Relaxed structures: Ni11Ge2Te4

Biaxial strain was applied to Ni11Ge2Te4 in the (001) plane. Positive strain is tensile. Indices refer to the conventional cell of the ordered crystal (P4mm). The atoms and the rest of the lattice relaxed, so that the only stress is the imposed one.

Ni11Ge2Te4 (P4mm), relaxed in rVV10:
{"group": "P4mm", "cell": {"a": 3.759, "c": 19.203}, "sites": [["Ge", "1a", 0, 0, 0.0011], ["Ge", "1b", 0.5, 0.5, 0.4991], ["Ni", "1a", 0, 0, 0.4999], ["Ni", "1b", 0.5, 0.5, 0.0012], ["Ni", "1b", 0.5, 0.5, 0.3106], ["Ni", "2c", 0, 0.5, 0.0886], ["Ni", "2c", 0, 0.5, 0.412], ["Ni", "2c", 0, 0.5, 0.5872], ["Ni", "2c", 0, 0.5, 0.914], ["Te", "1a", 0, 0, 0.3166], ["Te", "1a", 0, 0, 0.676], ["Te", "1b", 0.5, 0.5, 0.1764], ["Te", "1b", 0.5, 0.5, 0.8252]]}

Ni11Ge2Te4 (P4mm), -1% biaxial strain in the (001) plane, relaxed in rVV10:
{"group": "P4mm", "cell": {"a": 3.721, "c": 19.453}, "sites": [["Ge", "1a", 0, 0, 0.0012], ["Ge", "1b", 0.5, 0.5, 0.4991], ["Ni", "1a", 0, 0, 0.5001], ["Ni", "1b", 0.5, 0.5, 0.0012], ["Ni", "1b", 0.5, 0.5, 0.3092], ["Ni", "2c", 0, 0.5, 0.0889], ["Ni", "2c", 0, 0.5, 0.4118], ["Ni", "2c", 0, 0.5, 0.5876], ["Ni", "2c", 0, 0.5, 0.9137], ["Te", "1a", 0, 0, 0.3169], ["Te", "1a", 0, 0, 0.6763], ["Te", "1b", 0.5, 0.5, 0.1767], ["Te", "1b", 0.5, 0.5, 0.825]]}

Ni11Ge2Te4 (P4mm), +1% biaxial strain in the (001) plane, relaxed in rVV10:
{"group": "P4mm", "cell": {"a": 3.797, "c": 18.95}, "sites": [["Ge", "1a", 0, 0, 0.0011], ["Ge", "1b", 0.5, 0.5, 0.4991], ["Ni", "1a", 0, 0, 0.4997], ["Ni", "1b", 0.5, 0.5, 0.0012], ["Ni", "1b", 0.5, 0.5, 0.3121], ["Ni", "2c", 0, 0.5, 0.0881], ["Ni", "2c", 0, 0.5, 0.4123], ["Ni", "2c", 0, 0.5, 0.5865], ["Ni", "2c", 0, 0.5, 0.9145], ["Te", "1a", 0, 0, 0.3165], ["Te", "1a", 0, 0, 0.6755], ["Te", "1b", 0.5, 0.5, 0.1761], ["Te", "1b", 0.5, 0.5, 0.8255]]}

Ni11Ge2Te4 (P4mm), +2% biaxial strain in the (001) plane, relaxed in rVV10:
{"group": "P4mm", "cell": {"a": 3.834, "c": 18.675}, "sites": [["Ge", "1a", 0, 0, 0.001], ["Ge", "1b", 0.5, 0.5, 0.4992], ["Ni", "1a", 0, 0, 0.4995], ["Ni", "1b", 0.5, 0.5, 0.001], ["Ni", "1b", 0.5, 0.5, 0.3139], ["Ni", "2c", 0, 0.5, 0.0875], ["Ni", "2c", 0, 0.5, 0.4131], ["Ni", "2c", 0, 0.5, 0.5855], ["Ni", "2c", 0, 0.5, 0.9149], ["Te", "1a", 0, 0, 0.3167], ["Te", "1a", 0, 0, 0.6748], ["Te", "1b", 0.5, 0.5, 0.1758], ["Te", "1b", 0.5, 0.5, 0.8257]]}

Ni11Ge2Te4 (P4mm), +2% biaxial strain in the (001) plane, other dimensions held, relaxed in rVV10:
{"group": "P4mm", "cell": {"a": 3.834, "c": 19.204}, "sites": [["Ge", "1a", 0, 0, 0.0048], ["Ge", "1b", 0.5, 0.5, 0.4955], ["Ni", "1a", 0, 0, 0.4959], ["Ni", "1b", 0.5, 0.5, 0.0048], ["Ni", "1b", 0.5, 0.5, 0.3123], ["Ni", "2c", 0, 0.5, 0.0897], ["Ni", "2c", 0, 0.5, 0.4108], ["Ni", "2c", 0, 0.5, 0.5805], ["Ni", "2c", 0, 0.5, 0.9202], ["Te", "1a", 0, 0, 0.3167], ["Te", "1a", 0, 0, 0.6679], ["Te", "1b", 0.5, 0.5, 0.1764], ["Te", "1b", 0.5, 0.5, 0.8328]]}
